Crystal record: VPt4SSe9 (P3m1)

The starting structure is that of PtSe2 (P-3m1), with 1/10 of the Se replaced by S and 1/5 of the Pt replaced by V in one ordered arrangement.

How was it computed?
We optimised the atoms and lattice with plane-wave r2SCAN+rVV10 in VASP, keeping the symmetry. We then ran MS1 (VASP) on the result. For comparison we relaxed it with rev-vdW-DF2 (VASP).

Computing times, on virtual CPUs of a shared Intel Xeon server
Method | k-points | One run
r2SCAN+rVV10 (VASP) | 9×9×1 | not given
rev-vdW-DF2 (VASP) | 9×9×1 | not given
MS1 (VASP) | 9×9×1 | not given
HSE12s (VASP) | 5×5×1 | not given
PBEsol+DMFT (w2dynamics) | 10×10×2 | 16 min on 8 CPUs
One run is the wall time to compute the 15-atom cell from scratch, at fixed geometry with those k-points, plus any analysis of its bands, orbitals and charges, which differs between methods. DMFT's k-points and times are for primitive cells, which can have fewer atoms, and one run covers its bands and all the iterations of its loop.

The formation energy's elemental references include the S8 molecule. MS1 is a meta-GGA “made simple”, with one fitted parameter. The density of states is a broadened average over interpolated bands, and can be 20% or more from the value at the Fermi level itself. The spins were started parallel, and another order may lie lower.

Where are the atoms?
The crystal is trigonal (P3m1). Its primitive cell in extended XYZ format, in Å:
15
Lattice="3.692 0 0 -1.846 3.1974 0 0 0 26.5488" pbc="T T T"
S 0 0 4.068
V 0 2.132 5.215
Se 1.846 1.066 1.381
Se 0 0 9.236
Se 1.846 1.066 6.686
Se 0 0 14.573
Se 1.846 1.066 11.877
Se 0 0 19.941
Se 1.846 1.066 17.217
Se 0 0 25.289
Se 1.846 1.066 22.585
Pt 0 2.132 0.055
Pt 0 2.132 10.558
Pt 0 2.132 15.895
Pt 0 2.132 21.264

What does the calculation predict?
Formation energy (eV/atom): r2SCAN+rVV10 gives −0.530, rev-vdW-DF2 gives −0.439
Spin moment per atom (μB): r2SCAN+rVV10 gives 0.09, rev-vdW-DF2 gives 0.09, MS1 gives 0.09
Volume per atom (Å³): r2SCAN+rVV10 gives 20.89, rev-vdW-DF2 gives 20.49
Density of states within 0.4 eV of E_F (states/eV per atom): r2SCAN+rVV10 gives 0.29, rev-vdW-DF2 gives 0.38, MS1 gives 0.22

It has no band gap in r2SCAN+rVV10, and the states at the Fermi level are mainly V d and Se p. The hybrid HSE06 in the program VASP has no result, as it failed a test of convergence. Dynamical mean-field theory (PBEsol+DMFT in w2dynamics; U = 4.9 eV and J = 0.64 eV on V d; a static U of 3 eV on S p and 3 eV on Se p) describes the paramagnet at 600 K. Such results depend on U and J, and some true Mott insulators stay metals. The paramagnet is a metal whose quasiparticles are damped, so its mass enhancement is rough. It has a mass enhancement of 2.6 and unscreened d moments of up to 1.7 μB.